Relaxed structures: Nb5Ga4

In Nb5Ga4, one Ga atom in 16 (9-fold site) was replaced by Li, Si or In. All runs used one cell of 36 atoms, in which the atoms and the lattice relaxed.

Nb5Ga4 (P63/mcm), relaxed in r2SCAN:
{"group": "P6_3/mcm", "cell": {"a": 7.958, "c": 5.437}, "sites": [["Ga", "2b", 0, 0, 0], ["Ga", "6g", 0, 0.3847, 0.75], ["Nb", "4d", "1/3", "2/3", 0], ["Nb", "6g", 0, 0.2797, 0.25]]}

Nb5Ga4 (P63/mcm), relaxed in PBEsol:
{"group": "P6_3/mcm", "cell": {"a": 7.909, "c": 5.39}, "sites": [["Ga", "2b", 0, 0, 0], ["Ga", "6g", 0, 0.3835, 0.75], ["Nb", "4d", "1/3", "2/3", 0], ["Nb", "6g", 0, 0.2809, 0.25]]}

Nb5Ga4 (P63/mcm), relaxed in HSE06:
{"group": "P6_3/mcm", "cell": {"a": 7.936, "c": 5.434}, "sites": [["Ga", "2b", 0, 0, 0], ["Ga", "6g", 0, 0.3849, 0.75], ["Nb", "4d", "1/3", "2/3", 0], ["Nb", "6g", 0, 0.2794, 0.25]]}

Li substituting for Ga (9-fold site) in Nb5Ga4 (P63/mcm), 1 in 16, relaxed in r2SCAN:
{"group": "Amm2", "cell": {"a": 10.861, "b": 13.816, "c": 7.932}, "sites": [["Ga", "2a", 0, 0, 0.6139], ["Ga", "4c", 0.1243, 0, 0.0002], ["Ga", "4c", 0.2518, 0, 0.3862], ["Ga", "4c", 0.3798, 0, 0.9975], ["Ga", "4d", 0, 0.192, 0.191], ["Ga", "4e", 0.5, 0.1889, 0.1906], ["Ga", "8f", 0.249, 0.192, 0.8069], ["Li", "2b", 0.5, 0, 0.6308], ["Nb", "2a", 0, 0, 0.2797], ["Nb", "2b", 0.5, 0, 0.2927], ["Nb", "4c", 0.2486, 0, 0.7204], ["Nb", "4d", 0, 0.1397, 0.8582], ["Nb", "4e", 0.5, 0.1436, 0.8582], ["Nb", "8f", 0.1249, 0.1669, 0.4993], ["Nb", "8f", 0.2508, 0.1391, 0.1383], ["Nb", "8f", 0.3758, 0.1684, 0.5001]]}

Li substituting for Ga (9-fold site) in Nb5Ga4 (P63/mcm), 1 in 16, relaxed in PBEsol:
{"group": "Amm2", "cell": {"a": 10.76, "b": 13.731, "c": 7.885}, "sites": [["Ga", "2a", 0, 0, 0.6157], ["Ga", "4c", 0.1244, 0, 0.0003], ["Ga", "4c", 0.2518, 0, 0.3851], ["Ga", "4c", 0.3795, 0, 0.9976], ["Ga", "4d", 0, 0.1914, 0.1906], ["Ga", "4e", 0.5, 0.1883, 0.1896], ["Ga", "8f", 0.2491, 0.1913, 0.8077], ["Li", "2b", 0.5, 0, 0.6302], ["Nb", "2a", 0, 0, 0.2813], ["Nb", "2b", 0.5, 0, 0.2925], ["Nb", "4c", 0.2487, 0, 0.7192], ["Nb", "4d", 0, 0.1405, 0.8578], ["Nb", "4e", 0.5, 0.1439, 0.8564], ["Nb", "8f", 0.1251, 0.1669, 0.4995], ["Nb", "8f", 0.2507, 0.1397, 0.1394], ["Nb", "8f", 0.3761, 0.1682, 0.5002]]}

Li substituting for Ga (9-fold site) in Nb5Ga4 (P63/mcm), 1 in 16, relaxed in HSE06:
{"group": "Amm2", "cell": {"a": 10.858, "b": 13.771, "c": 7.907}, "sites": [["Ga", "2a", 0, 0, 0.6127], ["Ga", "4c", 0.125, 0, 0.9994], ["Ga", "4c", 0.251, 0, 0.3857], ["Ga", "4c", 0.3799, 0, 0.9986], ["Ga", "4d", 0, 0.1922, 0.1912], ["Ga", "4e", 0.5, 0.1888, 0.1912], ["Ga", "8f", 0.2489, 0.1919, 0.8066], ["Li", "2b", 0.5, 0, 0.6321], ["Nb", "2a", 0, 0, 0.278], ["Nb", "2b", 0.5, 0, 0.2957], ["Nb", "4c", 0.2498, 0, 0.7199], ["Nb", "4d", 0, 0.1391, 0.8584], ["Nb", "4e", 0.5, 0.1433, 0.8587], ["Nb", "8f", 0.1249, 0.1671, 0.4993], ["Nb", "8f", 0.251, 0.1391, 0.1378], ["Nb", "8f", 0.3757, 0.1686, 0.5002]]}

Si substituting for Ga (9-fold site) in Nb5Ga4 (P63/mcm), 1 in 16, relaxed in r2SCAN:
{"group": "Amm2", "cell": {"a": 10.86, "b": 13.758, "c": 7.954}, "sites": [["Ga", "2b", 0.5, 0, 0.6155], ["Ga", "4c", 0.1248, 0, 0.0044], ["Ga", "4c", 0.2516, 0, 0.3849], ["Ga", "4c", 0.3739, 0, 0.998], ["Ga", "4d", 0, 0.1924, 0.1909], ["Ga", "4e", 0.5, 0.1925, 0.1932], ["Ga", "8f", 0.25, 0.1924, 0.8085], ["Nb", "2a", 0, 0, 0.2828], ["Nb", "2b", 0.5, 0, 0.2782], ["Nb", "4c", 0.2445, 0, 0.7203], ["Nb", "4d", 0, 0.1365, 0.854], ["Nb", "4e", 0.5, 0.1398, 0.8615], ["Nb", "8f", 0.1246, 0.1655, 0.5004], ["Nb", "8f", 0.2506, 0.14, 0.1408], ["Nb", "8f", 0.3747, 0.1667, 0.5005], ["Si", "2a", 0, 0, 0.6084]]}

Si substituting for Ga (9-fold site) in Nb5Ga4 (P63/mcm), 1 in 16, relaxed in PBEsol:
{"group": "Amm2", "cell": {"a": 10.774, "b": 13.672, "c": 7.905}, "sites": [["Ga", "2b", 0.5, 0, 0.6166], ["Ga", "4c", 0.1249, 0, 0.0042], ["Ga", "4c", 0.2515, 0, 0.3839], ["Ga", "4c", 0.374, 0, 0.9981], ["Ga", "4d", 0, 0.1919, 0.1903], ["Ga", "4e", 0.5, 0.1919, 0.1926], ["Ga", "8f", 0.25, 0.1918, 0.8091], ["Nb", "2a", 0, 0, 0.2836], ["Nb", "2b", 0.5, 0, 0.2793], ["Nb", "4c", 0.2448, 0, 0.7193], ["Nb", "4d", 0, 0.1371, 0.8538], ["Nb", "4e", 0.5, 0.1404, 0.8609], ["Nb", "8f", 0.1247, 0.1655, 0.5003], ["Nb", "8f", 0.2506, 0.1405, 0.1414], ["Nb", "8f", 0.3748, 0.1667, 0.5005], ["Si", "2a", 0, 0, 0.6096]]}

Si substituting for Ga (9-fold site) in Nb5Ga4 (P63/mcm), 1 in 16, relaxed in HSE06:
{"group": "Amm2", "cell": {"a": 10.846, "b": 13.723, "c": 7.933}, "sites": [["Ga", "2b", 0.5, 0, 0.6158], ["Ga", "4c", 0.1248, 0, 0.0047], ["Ga", "4c", 0.2516, 0, 0.3849], ["Ga", "4c", 0.3739, 0, 0.9978], ["Ga", "4d", 0, 0.1923, 0.1906], ["Ga", "4e", 0.5, 0.1925, 0.1934], ["Ga", "8f", 0.25, 0.1924, 0.8086], ["Nb", "2a", 0, 0, 0.2829], ["Nb", "2b", 0.5, 0, 0.2784], ["Nb", "4c", 0.244, 0, 0.7203], ["Nb", "4d", 0, 0.1361, 0.8531], ["Nb", "4e", 0.5, 0.1398, 0.8618], ["Nb", "8f", 0.1246, 0.1653, 0.5005], ["Nb", "8f", 0.2507, 0.1399, 0.1408], ["Nb", "8f", 0.3747, 0.1667, 0.5005], ["Si", "2a", 0, 0, 0.6078]]}

In substituting for Ga (9-fold site) in Nb5Ga4 (P63/mcm), 1 in 16, relaxed in r2SCAN:
{"group": "Amm2", "cell": {"a": 10.905, "b": 13.844, "c": 7.987}, "sites": [["Ga", "2a", 0, 0, 0.6141], ["Ga", "4c", 0.1234, 0, 0.0034], ["Ga", "4c", 0.2525, 0, 0.3847], ["Ga", "4c", 0.3721, 0, 0.9931], ["Ga", "4d", 0, 0.1924, 0.1914], ["Ga", "4e", 0.5, 0.193, 0.1971], ["Ga", "8f", 0.2497, 0.1919, 0.8063], ["In", "2b", 0.5, 0, 0.6197], ["Nb", "2a", 0, 0, 0.2819], ["Nb", "2b", 0.5, 0, 0.2677], ["Nb", "4c", 0.2407, 0, 0.72], ["Nb", "4d", 0, 0.1396, 0.8585], ["Nb", "4e", 0.5, 0.1438, 0.8731], ["Nb", "8f", 0.1247, 0.1669, 0.4991], ["Nb", "8f", 0.2503, 0.1398, 0.1393], ["Nb", "8f", 0.3736, 0.1702, 0.4989]]}

In substituting for Ga (9-fold site) in Nb5Ga4 (P63/mcm), 1 in 16, relaxed in PBEsol:
{"group": "Amm2", "cell": {"a": 10.811, "b": 13.758, "c": 7.937}, "sites": [["Ga", "2a", 0, 0, 0.6154], ["Ga", "4c", 0.1235, 0, 0.0033], ["Ga", "4c", 0.2523, 0, 0.3833], ["Ga", "4c", 0.3721, 0, 0.9932], ["Ga", "4d", 0, 0.1917, 0.1908], ["Ga", "4e", 0.5, 0.1925, 0.1966], ["Ga", "8f", 0.2497, 0.1913, 0.8069], ["In", "2b", 0.5, 0, 0.6207], ["Nb", "2a", 0, 0, 0.2832], ["Nb", "2b", 0.5, 0, 0.269], ["Nb", "4c", 0.2409, 0, 0.7185], ["Nb", "4d", 0, 0.1402, 0.858], ["Nb", "4e", 0.5, 0.1443, 0.8723], ["Nb", "8f", 0.1246, 0.1669, 0.4992], ["Nb", "8f", 0.2503, 0.1405, 0.1399], ["Nb", "8f", 0.3736, 0.17, 0.499]]}

In substituting for Ga (9-fold site) in Nb5Ga4 (P63/mcm), 1 in 16, relaxed in HSE06:
{"group": "Amm2", "cell": {"a": 10.897, "b": 13.803, "c": 7.966}, "sites": [["Ga", "2a", 0, 0, 0.6137], ["Ga", "4c", 0.1236, 0, 0.0034], ["Ga", "4c", 0.2523, 0, 0.3849], ["Ga", "4c", 0.3724, 0, 0.9934], ["Ga", "4d", 0, 0.1925, 0.1914], ["Ga", "4e", 0.5, 0.1931, 0.1972], ["Ga", "8f", 0.2497, 0.192, 0.8061], ["In", "2b", 0.5, 0, 0.6199], ["Nb", "2a", 0, 0, 0.2811], ["Nb", "2b", 0.5, 0, 0.2682], ["Nb", "4c", 0.2409, 0, 0.7203], ["Nb", "4d", 0, 0.1393, 0.8585], ["Nb", "4e", 0.5, 0.1438, 0.8734], ["Nb", "8f", 0.1247, 0.1668, 0.4991], ["Nb", "8f", 0.2505, 0.1398, 0.1391], ["Nb", "8f", 0.3737, 0.1702, 0.4988]]}
